Relaxed structures: TiIrGe

In TiIrGe, every Ir atom was replaced by Ni or Pt. Each began in the structure of TiIrGe, and the atoms and the lattice relaxed within its symmetry.

TiIrGe (P-6m2), relaxed in AM05 (VASP):
{"group": "P-6m2", "cell": {"a": 4.234, "c": 2.834}, "sites": [["Ge", "1f", "2/3", "1/3", 0.5], ["Ir", "1d", "1/3", "2/3", 0.5], ["Ti", "1a", 0, 0, 0]]}

TiIrGe (P-6m2), relaxed in r2SCAN+rVV10 (our DFT code):
{"group": "P-6m2", "cell": {"a": 4.244, "c": 2.854}, "sites": [["Ge", "1f", "2/3", "1/3", 0.5], ["Ir", "1d", "1/3", "2/3", 0.5], ["Ti", "1a", 0, 0, 0]]}

TiIrGe (P-6m2), relaxed in MS-B86bl (VASP):
{"group": "P-6m2", "cell": {"a": 4.248, "c": 2.855}, "sites": [["Ge", "1f", "2/3", "1/3", 0.5], ["Ir", "1d", "1/3", "2/3", 0.5], ["Ti", "1a", 0, 0, 0]]}

TiNiGe (P-6m2), relaxed in AM05 (VASP):
{"group": "P-6m2", "cell": {"a": 4.021, "c": 2.874}, "sites": [["Ge", "1f", "2/3", "1/3", 0.5], ["Ni", "1d", "1/3", "2/3", 0.5], ["Ti", "1a", 0, 0, 0]]}

TiNiGe (P-6m2), relaxed in r2SCAN+rVV10 (our DFT code):
{"group": "P-6m2", "cell": {"a": 4.027, "c": 2.892}, "sites": [["Ge", "1f", "2/3", "1/3", 0.5], ["Ni", "1d", "1/3", "2/3", 0.5], ["Ti", "1a", 0, 0, 0]]}

TiNiGe (P-6m2), relaxed in MS-B86bl (VASP):
{"group": "P-6m2", "cell": {"a": 4.04, "c": 2.904}, "sites": [["Ge", "1f", "2/3", "1/3", 0.5], ["Ni", "1d", "1/3", "2/3", 0.5], ["Ti", "1a", 0, 0, 0]]}

TiPtGe (P-6m2), relaxed in AM05 (VASP):
{"group": "P-6m2", "cell": {"a": 4.282, "c": 2.831}, "sites": [["Ge", "1f", "2/3", "1/3", 0.5], ["Pt", "1d", "1/3", "2/3", 0.5], ["Ti", "1a", 0, 0, 0]]}

TiPtGe (P-6m2), relaxed in r2SCAN+rVV10 (our DFT code):
{"group": "P-6m2", "cell": {"a": 4.296, "c": 2.852}, "sites": [["Ge", "1f", "2/3", "1/3", 0.5], ["Pt", "1d", "1/3", "2/3", 0.5], ["Ti", "1a", 0, 0, 0]]}

TiPtGe (P-6m2), relaxed in MS-B86bl (VASP):
{"group": "P-6m2", "cell": {"a": 4.303, "c": 2.849}, "sites": [["Ge", "1f", "2/3", "1/3", 0.5], ["Pt", "1d", "1/3", "2/3", 0.5], ["Ti", "1a", 0, 0, 0]]}

TiPtGe (P-6m2), relaxed in HSE06 (our DFT code):
{"group": "P-6m2", "cell": {"a": 4.304, "c": 2.84}, "sites": [["Ge", "1f", "2/3", "1/3", 0.5], ["Pt", "1d", "1/3", "2/3", 0.5], ["Ti", "1a", 0, 0, 0]]}

TiNiGe (P-6m2), held on the lattice of TiIrGe, spin-polarized, relaxed in AM05 (VASP):
{"group": "P-6m2", "cell": {"a": 4.234, "c": 2.834}, "sites": [["Ge", "1f", "2/3", "1/3", 0.5], ["Ni", "1d", "1/3", "2/3", 0.5], ["Ti", "1a", 0, 0, 0]]}

TiNiGe (P-6m2), held on the lattice of TiIrGe, spin-polarized, relaxed in r2SCAN+rVV10 (our DFT code):
{"group": "P-6m2", "cell": {"a": 4.244, "c": 2.854}, "sites": [["Ge", "1f", "2/3", "1/3", 0.5], ["Ni", "1d", "1/3", "2/3", 0.5], ["Ti", "1a", 0, 0, 0]]}

TiNiGe (P-6m2), held on the lattice of TiIrGe, spin-polarized, relaxed in MS-B86bl (VASP):
{"group": "P-6m2", "cell": {"a": 4.248, "c": 2.855}, "sites": [["Ge", "1f", "2/3", "1/3", 0.5], ["Ni", "1d", "1/3", "2/3", 0.5], ["Ti", "1a", 0, 0, 0]]}
